Relaxed structures: ScIn2GaN4

The amount of P in ScIn2GaN4 was varied, by putting it in place of one N atom (next to 3 Ga and 3 In) in cells of 32 and 8 atoms. In each cell the atoms and the lattice relaxed.

ScIn2GaN4 (R3m), relaxed in r2SCAN (our DFT code):
{"group": "R3m", "cell": {"a": 3.202, "c": 31.069}, "sites": [["Ga", "3a", 0, 0, 0.2517], ["In", "3a", 0, 0, 0.5028], ["In", "3a", 0, 0, 0.7482], ["N", "3a", 0, 0, 0.1256], ["N", "3a", 0, 0, 0.3708], ["N", "3a", 0, 0, 0.623], ["N", "3a", 0, 0, 0.8811], ["Sc", "3a", 0, 0, 0.9968]]}

ScIn2GaN4 (R3m), relaxed in rVV10 (VASP):
{"group": "R3m", "cell": {"a": 3.257, "c": 31.579}, "sites": [["Ga", "3a", 0, 0, 0.7479], ["In", "3a", 0, 0, 0.2522], ["In", "3a", 0, 0, 0.4974], ["N", "3a", 0, 0, 0.1187], ["N", "3a", 0, 0, 0.3762], ["N", "3a", 0, 0, 0.6298], ["N", "3a", 0, 0, 0.8747], ["Sc", "3a", 0, 0, 0.0031]]}

ScIn2GaN4 (R3m), relaxed in revPBE0 (our DFT code):
{"group": "R3m", "cell": {"a": 3.203, "c": 31.105}, "sites": [["Ga", "3a", 0, 0, 0.7484], ["In", "3a", 0, 0, 0.2517], ["In", "3a", 0, 0, 0.4973], ["N", "3a", 0, 0, 0.1191], ["N", "3a", 0, 0, 0.377], ["N", "3a", 0, 0, 0.6291], ["N", "3a", 0, 0, 0.8744], ["Sc", "3a", 0, 0, 0.0031]]}

ScIn2GaN4 (R3m), relaxed in HSE06 (our DFT code):
{"group": "R3m", "cell": {"a": 3.191, "c": 30.987}, "sites": [["Ga", "3a", 0, 0, 0.2517], ["In", "3a", 0, 0, 0.5027], ["In", "3a", 0, 0, 0.7482], ["N", "3a", 0, 0, 0.1256], ["N", "3a", 0, 0, 0.3709], ["N", "3a", 0, 0, 0.623], ["N", "3a", 0, 0, 0.8809], ["Sc", "3a", 0, 0, 0.9969]]}

P substituting for N (next to 3 Ga and 3 In) in ScIn2GaN4 (R3m), 6.25% P, relaxed in r2SCAN (our DFT code):
{"group": "R3m", "cell": {"a": 6.502, "c": 31.442}, "sites": [["Ga", "3a", 0, 0, 0.2464], ["Ga", "9b", 0.1827, 0.3653, 0.5812], ["In", "3a", 0, 0, 0.7522], ["In", "3a", 0, 0, 0.9988], ["In", "9b", 0.0011, 0.5005, 0.7532], ["In", "9b", 0.011, 0.5055, 0.0002], ["N", "3a", 0, 0, 0.1287], ["N", "3a", 0, 0, 0.3749], ["N", "3a", 0, 0, 0.8778], ["N", "9b", 0.0004, 0.5002, 0.1285], ["N", "9b", 0.0016, 0.5008, 0.6189], ["N", "9b", 0.0118, 0.5059, 0.8736], ["N", "9b", 0.1684, 0.3367, 0.7091], ["P", "3a", 0, 0, 0.6156], ["Sc", "3a", 0, 0, 0.5051], ["Sc", "9b", 0.1702, 0.3403, 0.8353]]}

P substituting for N (next to 3 Ga and 3 In) in ScIn2GaN4 (R3m), 6.25% P, relaxed in PBEsol (our DFT code):
{"group": "R3m", "cell": {"a": 6.485, "c": 31.326}, "sites": [["Ga", "3a", 0, 0, 0.7533], ["Ga", "9b", 0.0307, 0.5153, 0.7528], ["In", "3a", 0, 0, 0.0015], ["In", "3a", 0, 0, 0.2475], ["In", "9b", 0.1673, 0.3346, 0.5798], ["In", "9b", 0.1722, 0.3444, 0.3331], ["N", "3a", 0, 0, 0.1229], ["N", "3a", 0, 0, 0.6249], ["N", "3a", 0, 0, 0.8706], ["N", "9b", 0.004, 0.502, 0.6239], ["N", "9b", 0.1669, 0.3337, 0.2043], ["N", "9b", 0.1672, 0.3343, 0.7148], ["N", "9b", 0.1718, 0.3435, 0.4599], ["P", "3a", 0, 0, 0.3842], ["Sc", "3a", 0, 0, 0.4951], ["Sc", "9b", 0.0069, 0.5034, 0.498]]}

P substituting for N (next to 3 Ga and 3 In) in ScIn2GaN4 (R3m), 6.25% P, relaxed in revPBE0 (our DFT code):
{"group": "R3m", "cell": {"a": 6.505, "c": 31.487}, "sites": [["Ga", "3a", 0, 0, 0.7536], ["Ga", "9b", 0.0329, 0.5164, 0.7519], ["In", "3a", 0, 0, 0.0011], ["In", "3a", 0, 0, 0.2478], ["In", "9b", 0.1672, 0.3345, 0.5801], ["In", "9b", 0.1721, 0.3443, 0.333], ["N", "3a", 0, 0, 0.1224], ["N", "3a", 0, 0, 0.6253], ["N", "3a", 0, 0, 0.8715], ["N", "9b", 0.0034, 0.5017, 0.6243], ["N", "9b", 0.1669, 0.3337, 0.205], ["N", "9b", 0.1677, 0.3354, 0.7142], ["N", "9b", 0.1725, 0.345, 0.4597], ["P", "3a", 0, 0, 0.3842], ["Sc", "3a", 0, 0, 0.4949], ["Sc", "9b", 0.0073, 0.5036, 0.4982]]}

P substituting for N (next to 3 Ga and 3 In) in ScIn2GaN4 (R3m), 6.25% P, relaxed in HSE06 (our DFT code):
{"group": "R3m", "cell": {"a": 6.481, "c": 31.365}, "sites": [["Ga", "3a", 0, 0, 0.7534], ["Ga", "9b", 0.0321, 0.5161, 0.7521], ["In", "3a", 0, 0, 0.0012], ["In", "3a", 0, 0, 0.2478], ["In", "9b", 0.1673, 0.3346, 0.5801], ["In", "9b", 0.1722, 0.3444, 0.333], ["N", "3a", 0, 0, 0.1225], ["N", "3a", 0, 0, 0.6252], ["N", "3a", 0, 0, 0.8714], ["N", "9b", 0.0035, 0.5018, 0.6242], ["N", "9b", 0.1669, 0.3337, 0.2049], ["N", "9b", 0.1676, 0.3352, 0.7143], ["N", "9b", 0.1723, 0.3445, 0.4597], ["P", "3a", 0, 0, 0.3841], ["Sc", "3a", 0, 0, 0.495], ["Sc", "9b", 0.007, 0.5035, 0.4981]]}

P substituting for N (next to 3 Ga and 3 In) in ScIn2GaN4 (R3m), 25% P, relaxed in r2SCAN (our DFT code):
8
Lattice="-3.3264 0 0 1.6632 -2.8807 0 1.6632 0.9602 11.0666" pbc="T T T"
Sc 0 0 0.008
N -1.663 -0.96 1.257
In 0 -1.92 2.589
N 0 0 3.948
In -1.663 -0.96 5.282
P 0 -1.92 7.133
Ga 0 0 8.65
N 1.663 -0.96 9.865

P substituting for N (next to 3 Ga and 3 In) in ScIn2GaN4 (R3m), 25% P, relaxed in PBEsol (our DFT code):
8
Lattice="-3.3051 0 0 1.6526 -2.8623 0 1.6526 0.9541 11.0878" pbc="T T T"
Sc 0 0 0.02
N -1.653 -0.954 1.237
In 0 -1.908 2.587
N 0 0 3.939
In -1.653 -0.954 5.283
P 0 -1.908 7.147
Ga 0 0 8.702
N 1.653 -0.954 9.892

P substituting for N (next to 3 Ga and 3 In) in ScIn2GaN4 (R3m), 25% P, relaxed in rVV10 (VASP):
8
Lattice="-3.3757 0 0 1.6878 -2.9234 0 1.6878 0.9745 11.3136" pbc="T T T"
Sc 0 0 0.017
N -1.688 -0.974 1.257
In 0 -1.949 2.632
N 0 0 4.022
In -1.688 -0.974 5.384
P 0 -1.949 7.3
Ga 0 0 8.872
N 1.688 -0.974 10.114

P substituting for N (next to 3 Ga and 3 In) in ScIn2GaN4 (R3m), 25% P, relaxed in HSE06 (VASP):
8
Lattice="-3.3209 0 0 1.6605 -2.876 0 1.6605 0.9587 11.0328" pbc="T T T"
Sc 0 0 0.01
N -1.66 -0.959 1.258
In 0 -1.917 2.588
N 0 0 3.938
In -1.66 -0.959 5.272
P 0 -1.917 7.104
Ga 0 0 8.617
N 1.66 -0.959 9.828
